Relaxed structures: HfTi3O8

Biaxial strain was applied to HfTi3O8 in the (001) plane. Positive strain is tensile. Indices refer to the conventional cell of the ordered crystal (Cm). On the tetragonal axes of the simpler crystal in which Ti and Hf aren't told apart, (001) is of the type {101}. The atoms and the rest of the lattice relaxed, so that the only stress is the imposed one.

HfTi3O8 (Cm), relaxed in r2SCAN (VASP):
{"group": "Cm", "cell": {"a": 10.539, "b": 3.845, "c": 7.657, "beta": 111.11}, "sites": [["Hf", "2a", 0.2477, 0.5, 0.1272], ["O", "2a", 0.031, 0.5, 0.0156], ["O", "2a", 0.0493, 0.5, 0.5241], ["O", "2a", 0.1945, 0, 0.098], ["O", "2a", 0.208, 0, 0.6041], ["O", "2a", 0.2954, 0.5, 0.8913], ["O", "2a", 0.3004, 0.5, 0.4087], ["O", "2a", 0.4601, 0.5, 0.728], ["O", "2a", 0.4609, 0.5, 0.2333], ["Ti", "2a", 0.007, 0, 0.5033], ["Ti", "2a", 0.2514, 0.5, 0.6242], ["Ti", "2a", 0.4943, 0.5, 0.9923]]}

HfTi3O8 (Cm), -2% biaxial strain in the (001) plane, relaxed in r2SCAN (VASP):
{"group": "Cm", "cell": {"a": 10.33, "b": 3.769, "c": 7.74, "beta": 109.58}, "sites": [["Hf", "2a", 0.2505, 0.5, 0.1349], ["O", "2a", 0.0299, 0.5, 0.0065], ["O", "2a", 0.0485, 0.5, 0.5177], ["O", "2a", 0.1932, 0, 0.107], ["O", "2a", 0.2095, 0, 0.6113], ["O", "2a", 0.2936, 0.5, 0.8949], ["O", "2a", 0.3008, 0.5, 0.412], ["O", "2a", 0.46, 0.5, 0.7253], ["O", "2a", 0.4626, 0.5, 0.2315], ["Ti", "2a", 0.0047, 0, 0.4944], ["Ti", "2a", 0.2546, 0.5, 0.6315], ["Ti", "2a", 0.4921, 0.5, 0.983]]}

HfTi3O8 (Cm), -2% biaxial strain in the (001) plane, relaxed in PBEsol (VASP):
{"group": "Cm", "cell": {"a": 10.307, "b": 3.758, "c": 7.718, "beta": 109.38}, "sites": [["Hf", "2a", 0.2506, 0.5, 0.1354], ["O", "2a", 0.0303, 0.5, 0.0031], ["O", "2a", 0.049, 0.5, 0.5163], ["O", "2a", 0.1919, 0, 0.1131], ["O", "2a", 0.2094, 0, 0.6128], ["O", "2a", 0.2938, 0.5, 0.8954], ["O", "2a", 0.3015, 0.5, 0.4132], ["O", "2a", 0.4601, 0.5, 0.7248], ["O", "2a", 0.4626, 0.5, 0.2313], ["Ti", "2a", 0.0046, 0, 0.4925], ["Ti", "2a", 0.2542, 0.5, 0.6316], ["Ti", "2a", 0.492, 0.5, 0.9805]]}

HfTi3O8 (Cm), -1% biaxial strain in the (001) plane, relaxed in r2SCAN (VASP):
{"group": "Cm", "cell": {"a": 10.436, "b": 3.807, "c": 7.698, "beta": 110.44}, "sites": [["Hf", "2a", 0.2491, 0.5, 0.1309], ["O", "2a", 0.0301, 0.5, 0.0118], ["O", "2a", 0.0488, 0.5, 0.5214], ["O", "2a", 0.1941, 0, 0.1014], ["O", "2a", 0.209, 0, 0.6071], ["O", "2a", 0.2943, 0.5, 0.8929], ["O", "2a", 0.3005, 0.5, 0.4101], ["O", "2a", 0.46, 0.5, 0.727], ["O", "2a", 0.4618, 0.5, 0.2327], ["Ti", "2a", 0.0059, 0, 0.499], ["Ti", "2a", 0.2532, 0.5, 0.6277], ["Ti", "2a", 0.4931, 0.5, 0.9879]]}

HfTi3O8 (Cm), -1% biaxial strain in the (001) plane, relaxed in PBEsol (VASP):
{"group": "Cm", "cell": {"a": 10.412, "b": 3.796, "c": 7.678, "beta": 110.35}, "sites": [["Hf", "2a", 0.2494, 0.5, 0.1315], ["O", "2a", 0.03, 0.5, 0.0112], ["O", "2a", 0.0489, 0.5, 0.5213], ["O", "2a", 0.1935, 0, 0.1028], ["O", "2a", 0.2091, 0, 0.6078], ["O", "2a", 0.2943, 0.5, 0.893], ["O", "2a", 0.301, 0.5, 0.4112], ["O", "2a", 0.4603, 0.5, 0.7269], ["O", "2a", 0.4622, 0.5, 0.2333], ["Ti", "2a", 0.0059, 0, 0.4976], ["Ti", "2a", 0.2526, 0.5, 0.6279], ["Ti", "2a", 0.4929, 0.5, 0.9856]]}

HfTi3O8 (Cm), +1% biaxial strain in the (001) plane, relaxed in r2SCAN (VASP):
{"group": "Cm", "cell": {"a": 10.647, "b": 3.884, "c": 7.613, "beta": 111.64}, "sites": [["Hf", "2a", 0.2537, 0, 0.8761], ["O", "2a", 0.0398, 0, 0.271], ["O", "2a", 0.0402, 0, 0.7661], ["O", "2a", 0.1997, 0, 0.5923], ["O", "2a", 0.2033, 0, 0.1099], ["O", "2a", 0.2933, 0.5, 0.3985], ["O", "2a", 0.3055, 0.5, 0.9046], ["O", "2a", 0.4499, 0, 0.4736], ["O", "2a", 0.4678, 0, 0.9811], ["Ti", "2a", 0.0043, 0, 0.0043], ["Ti", "2a", 0.2506, 0, 0.379], ["Ti", "2a", 0.4918, 0.5, 0.4935]]}

HfTi3O8 (Cm), +1% biaxial strain in the (001) plane, relaxed in PBEsol (VASP):
{"group": "Cm", "cell": {"a": 10.623, "b": 3.873, "c": 7.587, "beta": 111.59}, "sites": [["Hf", "2a", 0.2536, 0, 0.8757], ["O", "2a", 0.0395, 0, 0.2709], ["O", "2a", 0.0401, 0, 0.7658], ["O", "2a", 0.1993, 0, 0.5914], ["O", "2a", 0.2033, 0, 0.1102], ["O", "2a", 0.2932, 0.5, 0.3985], ["O", "2a", 0.3058, 0.5, 0.9049], ["O", "2a", 0.4499, 0, 0.4736], ["O", "2a", 0.4682, 0, 0.9809], ["Ti", "2a", 0.0044, 0, 0.0052], ["Ti", "2a", 0.2511, 0, 0.3791], ["Ti", "2a", 0.4916, 0.5, 0.4938]]}

HfTi3O8 (Cm), +2% biaxial strain in the (001) plane, relaxed in r2SCAN (VASP):
{"group": "Cm", "cell": {"a": 10.753, "b": 3.922, "c": 7.567, "beta": 112.0}, "sites": [["Hf", "2a", 0.2552, 0, 0.8786], ["O", "2a", 0.0392, 0, 0.2701], ["O", "2a", 0.0415, 0, 0.7657], ["O", "2a", 0.1998, 0, 0.5927], ["O", "2a", 0.2021, 0, 0.1107], ["O", "2a", 0.2948, 0.5, 0.4005], ["O", "2a", 0.3057, 0.5, 0.906], ["O", "2a", 0.4489, 0, 0.472], ["O", "2a", 0.4665, 0, 0.9785], ["Ti", "2a", 0.0029, 0, 0.0022], ["Ti", "2a", 0.2527, 0, 0.3816], ["Ti", "2a", 0.4906, 0.5, 0.4914]]}

HfTi3O8 (Cm), +2% biaxial strain in the (001) plane, relaxed in PBEsol (VASP):
{"group": "Cm", "cell": {"a": 10.728, "b": 3.911, "c": 7.54, "beta": 111.96}, "sites": [["Hf", "2a", 0.2552, 0, 0.8783], ["O", "2a", 0.0389, 0, 0.27], ["O", "2a", 0.0415, 0, 0.7655], ["O", "2a", 0.1994, 0, 0.5919], ["O", "2a", 0.202, 0, 0.111], ["O", "2a", 0.2947, 0.5, 0.4005], ["O", "2a", 0.3059, 0.5, 0.9063], ["O", "2a", 0.4491, 0, 0.4721], ["O", "2a", 0.4668, 0, 0.9784], ["Ti", "2a", 0.0029, 0, 0.0027], ["Ti", "2a", 0.2534, 0, 0.3817], ["Ti", "2a", 0.4904, 0.5, 0.4915]]}

HfTi3O8 (Cm), +2% biaxial strain in the (001) plane, other dimensions held, relaxed in r2SCAN (VASP):
{"group": "Cm", "cell": {"a": 10.753, "b": 3.922, "c": 7.676, "beta": 111.52}, "sites": [["Hf", "2a", 0.2538, 0, 0.8752], ["O", "2a", 0.0405, 0, 0.2712], ["O", "2a", 0.0415, 0, 0.7655], ["O", "2a", 0.1999, 0, 0.5914], ["O", "2a", 0.202, 0, 0.1086], ["O", "2a", 0.2951, 0.5, 0.3987], ["O", "2a", 0.306, 0.5, 0.9043], ["O", "2a", 0.4484, 0, 0.4728], ["O", "2a", 0.4662, 0, 0.981], ["Ti", "2a", 0.004, 0, 0.0071], ["Ti", "2a", 0.251, 0, 0.3786], ["Ti", "2a", 0.4917, 0.5, 0.4956]]}

HfTi3O8 (Cm), +2% biaxial strain in the (001) plane, other dimensions held, relaxed in PBEsol (VASP):
{"group": "Cm", "cell": {"a": 10.728, "b": 3.911, "c": 7.652, "beta": 111.45}, "sites": [["Hf", "2a", 0.2538, 0, 0.8743], ["O", "2a", 0.0401, 0, 0.2708], ["O", "2a", 0.0414, 0, 0.7644], ["O", "2a", 0.1994, 0, 0.5899], ["O", "2a", 0.2019, 0, 0.1084], ["O", "2a", 0.295, 0.5, 0.3984], ["O", "2a", 0.3062, 0.5, 0.9038], ["O", "2a", 0.4484, 0, 0.4729], ["O", "2a", 0.4665, 0, 0.9813], ["Ti", "2a", 0.0041, 0, 0.01], ["Ti", "2a", 0.2518, 0, 0.3782], ["Ti", "2a", 0.4915, 0.5, 0.4975]]}
